Relaxed structures: La2CoAlO6

Films of La2CoAlO6 with (11-20) faces were cut to different thicknesses. Each has the bulk's composition, and bare surfaces. Indices refer to the conventional cell of the ordered crystal (R-3). On the cubic axes of the simpler crystal in which Al and Co aren't told apart, (11-20) is of the type {110}. The in-plane lattice was held at the bulk's, and all atoms relaxed.

The (11-20) surface of La2CoAlO6 (R-3), 5.4 Å film, spin-polarized, relaxed in HSE06:
20
Lattice="5.3324 0.0067 0 -0.0707 7.5624 0 0 0 18.1474" pbc="T T F"
O 0.819 3.794 6.694
O 4.039 7.56 6.659
La 5.19 1.885 7.551
La 5.152 5.684 7.57
O 2.591 1.932 7.742
O 2.567 5.638 7.804
Al 2.784 0.003 7.852
Co 2.344 3.776 7.857
O 1.07 0.008 8.447
O 4.227 3.762 8.768
O 3.736 0.029 9.379
O 1.561 3.777 9.701
Co 0.286 0.009 10.291
Al 5.18 3.788 10.295
O -0.006 5.709 10.343
O 0.04 1.852 10.405
La 2.773 1.906 10.596
La 2.741 5.669 10.578
O 3.854 3.793 11.488
O 1.741 7.553 11.453

The (11-20) surface of La2CoAlO6 (R-3), 5.4 Å film, spin-polarized, relaxed in PBEsol (doubtful):
20
Lattice="5.3143 0 0 -0.0798 7.5434 0 0 0 18.1474" pbc="T T F"
O 1.026 3.777 6.741
O 4.165 7.54 6.723
La -0.016 1.874 7.654
La 5.252 5.664 7.651
O 2.619 1.914 7.764
Co 2.494 3.769 7.776
O 2.579 5.629 7.81
Al 2.774 7.542 7.836
O 1.16 0.003 8.495
O 4.162 3.758 8.726
O 3.769 0.013 9.422
O 1.457 3.769 9.653
Al 5.078 3.773 10.311
O -0.041 5.686 10.337
Co 0.124 0.003 10.371
O -0.002 1.858 10.384
La 2.633 1.898 10.494
La 2.6 5.651 10.497
O 3.687 3.775 11.425
O 1.512 7.538 11.406

The (11-20) surface of La2CoAlO6 (R-3), 5.4 Å film, spin-polarized, relaxed in r2SCAN:
20
Lattice="5.3498 0.0089 0 -0.0677 7.585 0 0 0 18.1474" pbc="T T F"
O 4.021 7.585 6.649
O 0.831 3.806 6.679
La 5.194 1.896 7.539
La 5.157 5.702 7.557
O 2.59 1.938 7.761
O 2.563 5.657 7.82
Co 2.342 3.787 7.852
Al 2.706 7.588 7.853
O 1.054 0.01 8.416
O 4.257 3.776 8.773
O 3.734 0.03 9.374
O 1.587 3.787 9.732
Co 0.299 0.01 10.296
Al 5.217 3.803 10.294
O 0.01 5.725 10.327
O 0.051 1.858 10.387
La 2.797 1.91 10.608
La 2.766 5.688 10.59
O 3.902 3.806 11.498
O 1.742 7.576 11.469

The (11-20) surface of La2CoAlO6 (R-3), 5.4 Å film, spin-polarized, relaxed in r2SCAN+rVV10:
20
Lattice="5.3352 0.0105 0 -0.0653 7.5626 0 0 0 18.1474" pbc="T T F"
O 0.828 3.795 6.675
O 4.039 7.564 6.654
La 5.194 1.892 7.554
La 5.159 5.687 7.573
O 2.586 1.927 7.745
Co 2.346 3.776 7.837
O 2.558 5.647 7.804
Al 2.712 7.566 7.848
O 1.068 0.011 8.45
O 4.232 3.767 8.779
O 3.738 0.03 9.368
O 1.567 3.775 9.698
Co 0.288 0.01 10.31
Al 5.193 3.793 10.3
O 0.011 5.702 10.344
O 0.049 1.86 10.403
La 2.776 1.905 10.593
La 2.746 5.672 10.575
O 3.866 3.796 11.494
O 1.742 7.554 11.472

The (11-20) surface of La2CoAlO6 (R-3), 8.0 Å film, relaxed in HSE06:
30
Lattice="5.3324 0.0067 0 -0.0707 7.5624 0 0 0 20.8245" pbc="T T F"
O 0.927 3.787 6.729
O 4.2 7.56 6.764
O 2.575 1.869 7.71
La 5.286 1.895 7.687
La 5.25 5.68 7.697
Al 2.829 0.005 7.844
Co 2.415 3.781 7.787
O 2.525 5.7 7.754
O 1.126 0.016 8.78
O 4.115 3.774 8.836
O 1.487 3.769 9.336
O 3.77 0.016 9.385
Co 0 0 10.412
La 2.648 1.907 10.41
O 5.312 1.911 10.436
Al -0.035 3.781 10.412
O -0.05 5.658 10.388
La 2.614 5.662 10.415
O 1.492 7.553 11.439
O 3.775 3.8 11.489
O 1.147 3.795 11.988
O 4.136 7.553 12.044
Co 2.846 3.788 13.037
Al 2.433 7.564 12.981
La 0.012 1.89 13.128
O 2.736 1.87 13.07
La -0.024 5.674 13.138
O 2.687 5.7 13.114
O 1.062 0.009 14.06
O 4.335 3.782 14.095

The (11-20) surface of La2CoAlO6 (R-3), 8.0 Å film, relaxed in PBEsol:
30
Lattice="5.3143 0 0 -0.0798 7.5434 0 0 0 20.8245" pbc="T T F"
O 0.924 3.787 6.726
O 4.194 7.517 6.766
O 2.604 1.87 7.632
La 5.256 1.896 7.685
La 5.225 5.662 7.731
Al 2.815 0.012 7.833
Co 2.404 3.758 7.784
O 2.481 5.687 7.803
O 1.129 0.085 8.79
O 4.092 3.741 8.856
O 1.484 3.713 9.339
O 3.756 0.03 9.383
O -0.033 5.647 10.32
Co 0 0 10.412
La 2.639 1.892 10.421
Al -0.04 3.772 10.412
La 2.596 5.651 10.404
O 5.267 1.897 10.504
O 1.479 7.513 11.442
O 3.75 3.831 11.485
O 1.142 3.802 11.968
O 4.105 7.458 12.035
O 2.754 1.856 13.021
Co 2.83 3.785 13.041
Al 2.419 7.532 12.992
La 0.01 1.881 13.094
La -0.022 5.647 13.14
O 2.631 5.673 13.192
O 1.041 0.026 14.058
O 4.311 3.756 14.098

The (11-20) surface of La2CoAlO6 (R-3), 8.0 Å film, relaxed in r2SCAN:
30
Lattice="5.3498 0.0089 0 -0.0677 7.585 0 0 0 20.8245" pbc="T T F"
O 0.935 3.802 6.714
O 4.212 7.583 6.756
O 2.596 1.875 7.683
La 5.299 1.908 7.676
O 2.539 5.723 7.747
La 5.265 5.699 7.691
Al 2.835 0.01 7.835
Co 2.426 3.792 7.777
O 1.139 0.029 8.778
O 4.127 3.784 8.851
O 1.488 3.772 9.329
O 3.784 0.022 9.374
Co 0 0 10.412
La 2.657 1.913 10.416
O 5.326 1.921 10.449
Al -0.034 3.792 10.412
O -0.044 5.673 10.375
La 2.625 5.681 10.409
O 3.794 3.822 11.496
O 1.498 7.572 11.45
O 1.155 3.81 11.973
O 4.143 7.564 12.046
Co 2.856 3.802 13.047
Al 2.447 7.584 12.99
La 0.017 1.895 13.133
O 2.744 1.871 13.078
La -0.017 5.686 13.148
O 2.686 5.719 13.142
O 1.07 0.011 14.069
O 4.347 3.792 14.111

The (11-20) surface of La2CoAlO6 (R-3), 8.0 Å film, relaxed in r2SCAN+rVV10:
30
Lattice="5.3352 0.0105 0 -0.0653 7.5626 0 0 0 20.8245" pbc="T T F"
O 0.931 3.79 6.714
O 4.207 7.566 6.757
O 2.584 1.869 7.696
La 5.285 1.903 7.689
O 2.537 5.707 7.74
La 5.25 5.683 7.698
Al 2.826 0.009 7.833
Co 2.421 3.784 7.777
O 1.141 0.019 8.789
O 4.111 3.781 8.859
O 1.482 3.77 9.324
O 3.778 0.019 9.37
Co 0 0 10.412
La 2.65 1.907 10.412
O 5.315 1.917 10.434
Al -0.033 3.781 10.412
O -0.045 5.656 10.391
La 2.62 5.666 10.412
O 3.788 3.803 11.5
O 1.492 7.555 11.454
O 1.159 3.792 11.966
O 4.129 7.554 12.035
Co 2.849 3.789 13.048
Al 2.444 7.564 12.992
La 0.019 1.89 13.126
O 2.733 1.867 13.085
La -0.015 5.67 13.135
O 2.686 5.704 13.128
O 1.063 0.008 14.068
O 4.339 3.783 14.11

The (11-20) surface of La2CoAlO6 (R-3), 10.7 Å film, relaxed in HSE06:
40
Lattice="5.3324 0.0067 0 -0.0707 7.5624 0 0 0 23.5015" pbc="T T F"
O 0.921 3.788 6.731
O 4.21 7.559 6.769
O 2.575 1.869 7.709
La 5.292 1.895 7.692
La 5.256 5.68 7.701
Al 2.837 0.007 7.848
Co 2.412 3.781 7.79
O 2.524 5.701 7.761
O 1.154 0.02 8.809
O 4.107 3.773 8.833
O 1.479 3.765 9.333
O 3.781 0.019 9.385
Co 0.006 0 10.415
La 2.625 1.896 10.429
O 5.302 1.909 10.426
Al 5.246 3.788 10.392
La 2.591 5.672 10.428
O 5.275 5.667 10.372
O 3.75 3.805 11.537
O 1.468 7.547 11.572
O 1.093 3.8 11.93
O 4.143 7.549 11.964
Al 2.717 0.003 13.11
La 0.006 1.888 13.073
O 2.661 1.882 13.076
Co 2.625 3.785 13.086
La -0.031 5.675 13.074
O 2.618 5.686 13.13
O 4.183 3.773 14.117
O 1.152 0.019 14.169
O 3.856 0.018 14.669
O 1.477 3.765 14.692
Co 0.219 0.004 15.712
Al 5.126 3.785 15.653
O 0.036 5.646 15.74
O 0.056 1.916 15.793
La 2.671 1.896 15.81
La 2.637 5.673 15.8
O 3.682 3.794 16.732
O 1.639 7.559 16.77

The (11-20) surface of La2CoAlO6 (R-3), 10.7 Å film, relaxed in PBEsol:
40
Lattice="5.3143 0 0 -0.0798 7.5434 0 0 0 23.5015" pbc="T T F"
O 0.915 3.789 6.73
O 4.205 7.519 6.775
O 2.603 1.871 7.635
La 5.264 1.898 7.696
La 5.23 5.662 7.735
Al 2.825 0.014 7.839
Co 2.399 3.759 7.787
O 2.481 5.69 7.811
O 1.162 0.087 8.823
O 4.084 3.744 8.854
O 1.477 3.717 9.344
O 3.771 0.034 9.387
O -0.042 5.652 10.316
Co 0.011 0.002 10.419
La 2.616 1.886 10.438
Al 5.221 3.775 10.398
La 2.575 5.658 10.42
O 5.262 1.898 10.485
O 3.734 3.838 11.546
O 1.451 7.504 11.581
O 1.086 3.811 11.92
O 4.117 7.478 11.956
O 2.67 1.873 13.016
La 0.002 1.886 13.063
Co 2.606 3.769 13.083
La -0.038 5.657 13.081
Al 2.631 7.54 13.103
O 2.579 5.663 13.185
O 4.16 3.737 14.114
O 1.14 0.055 14.158
O 3.847 0.028 14.647
O 1.456 3.684 14.678
Co 0.218 0.013 15.714
Al 5.107 3.758 15.662
O 0.056 5.625 15.691
La 2.668 1.874 15.806
La 2.621 5.653 15.767
O 0.015 1.901 15.867
O 3.647 3.796 16.727
O 1.623 7.526 16.772

The (11-20) surface of La2CoAlO6 (R-3), 10.7 Å film, relaxed in r2SCAN:
40
Lattice="5.3498 0.0089 0 -0.0677 7.585 0 0 0 23.5015" pbc="T T F"
O 0.929 3.802 6.714
O 4.222 7.583 6.756
O 2.597 1.875 7.684
La 5.305 1.907 7.678
La 5.271 5.7 7.692
Al 2.843 0.011 7.835
Co 2.423 3.792 7.778
O 2.538 5.725 7.751
O 1.168 0.032 8.803
O 4.12 3.785 8.843
O 1.482 3.772 9.327
O 3.796 0.023 9.37
Co 0.006 0 10.412
La 2.636 1.903 10.428
O 5.318 1.921 10.431
Al 5.265 3.803 10.388
La 2.603 5.691 10.424
O 5.298 5.684 10.358
O 3.775 3.826 11.544
O 1.471 7.567 11.583
O 1.102 3.815 11.919
O 4.149 7.565 11.958
La 0.005 1.894 13.073
O 2.673 1.885 13.071
Co 2.635 3.797 13.09
La -0.03 5.691 13.078
O 2.625 5.706 13.143
Al 2.658 7.588 13.113
O 4.195 3.782 14.131
O 1.159 0.025 14.175
O 3.871 0.021 14.659
O 1.473 3.765 14.699
Co 0.218 0.005 15.723
Al 5.148 3.795 15.666
O 0.044 1.922 15.817
La 2.686 1.898 15.823
O 0.035 5.657 15.75
La 2.652 5.691 15.809
O 3.701 3.808 16.746
O 1.645 7.58 16.788

The (11-20) surface of La2CoAlO6 (R-3), 10.7 Å film, relaxed in r2SCAN+rVV10:
40
Lattice="5.3352 0.0105 0 -0.0653 7.5626 0 0 0 23.5015" pbc="T T F"
O 0.928 3.79 6.717
O 4.221 7.565 6.76
O 2.586 1.867 7.698
La 5.294 1.902 7.695
O 2.539 5.708 7.746
La 5.259 5.684 7.703
Al 2.837 0.009 7.835
Co 2.421 3.783 7.779
O 1.171 0.02 8.819
O 4.105 3.778 8.855
O 1.476 3.77 9.326
O 3.792 0.021 9.369
Co 0.007 0 10.415
La 2.63 1.898 10.43
O 5.308 1.916 10.423
Al 5.252 3.793 10.392
La 2.599 5.676 10.427
O 5.281 5.669 10.374
O 3.77 3.806 11.55
O 1.465 7.551 11.589
O 1.105 3.798 11.913
O 4.135 7.554 11.952
La 0.005 1.889 13.072
O 2.663 1.881 13.079
Co 2.627 3.786 13.087
La -0.029 5.673 13.074
O 2.624 5.69 13.127
Al 2.652 7.567 13.109
O 4.179 3.776 14.133
O 1.159 0.016 14.176
O 3.865 0.019 14.646
O 1.464 3.766 14.682
Co 0.214 0.003 15.722
Al 5.133 3.788 15.666
O 0.049 1.919 15.804
La 2.676 1.895 15.806
O 0.031 5.641 15.756
La 2.646 5.676 15.798
O 3.684 3.795 16.741
O 1.641 7.56 16.785
